Relaxed structures: Sc3InN4

In Sc3InN4, one In atom in 6 was replaced by Al or Sn. All runs used one cell of 48 atoms, in which the atoms and the lattice relaxed.

Sc3InN4 (C2/m), relaxed in PBE:
{"group": "C2/m", "cell": {"a": 14.058, "b": 3.235, "c": 10.65, "beta": 128.35}, "sites": [["In", "4i", 0.1222, 0.5, 0.8719], ["N", "4i", 0.0586, 0, 0.6783], ["N", "4i", 0.0689, 0.5, 0.1895], ["N", "4i", 0.1865, 0, 0.0682], ["N", "4i", 0.1873, 0.5, 0.5606], ["Sc", "2a", 0, 0, 0], ["Sc", "2d", 0, 0.5, 0.5], ["Sc", "4i", 0.1267, 0, 0.3768], ["Sc", "4i", 0.2499, 0.5, 0.2506]]}

Al substituting for In in Sc3InN4 (C2/m), 1 in 6, relaxed in PBE:
48
Lattice="6.9953 -4.8283 0.0236 -6.9953 -4.8283 -0.0236 -0.3963 4.8283 -8.3088" pbc="T T T"
Sc -0.423 -1.598 -8.3
Sc -0.423 1.598 -8.3
N 1.751 -1.597 -7.735
N -5.094 0 -7.723
N 1.751 1.597 -7.735
In -2.95 -3.193 -7.254
In 4.046 -1.635 -7.231
Al -2.951 0 -7.238
N -0.813 0 -6.758
N -0.673 -3.23 -6.736
N -0.673 3.23 -6.736
Sc -5.526 -1.601 -6.259
Sc 1.47 -3.227 -6.235
Sc 1.444 0 -6.224
N 3.684 -3.321 -5.721
N -3.311 -1.508 -5.745
N 3.651 0 -5.63
Sc -1.104 -4.828 -5.186
Sc -1.123 -1.598 -5.202
Sc -1.123 1.598 -5.202
N 1.087 -1.606 -4.664
N 1.087 1.606 -4.664
N 1.079 -4.828 -4.646
Sc -3.694 -3.22 -4.169
Sc -3.691 0 -4.196
Sc 3.302 -1.608 -4.145
N -1.489 -6.45 -3.652
N -1.489 -3.206 -3.652
N -1.477 0 -3.639
Sc 0.712 -6.438 -3.128
Sc 0.712 -3.219 -3.128
Sc 0.715 0 -3.129
N -4.052 -4.828 -2.704
N 2.953 -3.209 -2.664
N -4.042 -1.619 -2.688
Sc -1.858 -4.828 -2.056
Sc 5.146 -3.219 -2.068
Sc -1.849 -1.609 -2.092
N 0.286 -8.048 -1.564
N 0.285 -4.828 -1.581
N 0.286 -1.609 -1.564
In 2.549 -4.828 -1.058
In -4.427 -3.232 -1.053
In 2.569 -1.597 -1.029
N -2.182 -6.341 -0.475
N 4.841 -4.828 -0.546
N -2.182 -3.315 -0.475
Sc 0.001 0 -0.001

Sn substituting for In in Sc3InN4 (C2/m), 1 in 6, relaxed in PBE:
48
Lattice="7.0248 -4.8444 0.0198 -7.0248 -4.8444 -0.0198 -0.3933 4.8444 -8.348" pbc="T T T"
N 1.773 -1.61 -7.779
N -5.172 0 -7.789
N 1.773 1.61 -7.779
In -2.962 -3.24 -7.289
In 4.063 -1.604 -7.269
Sn -2.963 0 -7.29
N -0.681 -3.235 -6.766
N -0.75 0 -6.778
N -0.681 3.235 -6.766
Sc -5.588 -1.622 -6.252
Sc 1.437 -3.223 -6.232
Sc 1.453 0 -6.237
N 3.688 -3.276 -5.704
N -3.336 -1.569 -5.724
N 3.665 0 -5.656
Sc -1.105 -4.844 -5.214
Sc -1.103 -1.619 -5.2
Sc -1.103 1.619 -5.2
N 1.089 -4.844 -4.681
N 1.09 -1.614 -4.691
N 1.09 1.614 -4.691
Sc -3.709 -3.236 -4.182
Sc 3.316 -1.608 -4.162
Sc 3.308 -4.844 -4.148
N -1.49 -6.464 -3.66
N -1.49 -3.225 -3.66
N -1.483 0 -3.649
Sc 0.715 -6.456 -3.139
Sc 0.715 -3.233 -3.139
Sc 0.716 0 -3.139
N -4.064 -4.844 -2.706
N 2.966 -3.226 -2.677
N -4.059 -1.619 -2.697
Sc -1.836 -4.844 -2.126
Sc 5.181 -3.236 -2.095
Sc -1.844 -1.609 -2.115
N 0.291 -8.075 -1.575
N 0.294 -4.844 -1.588
N 0.291 -1.614 -1.575
In 2.564 -4.844 -1.06
In -4.463 -3.225 -1.087
In 2.561 -1.619 -1.067
N -2.189 -6.411 -0.514
N 4.859 -4.844 -0.549
N -2.189 -3.278 -0.514
Sc 0.016 -6.466 -0.004
Sc 7.017 -4.844 0.016
Sc 0.016 -3.222 -0.004
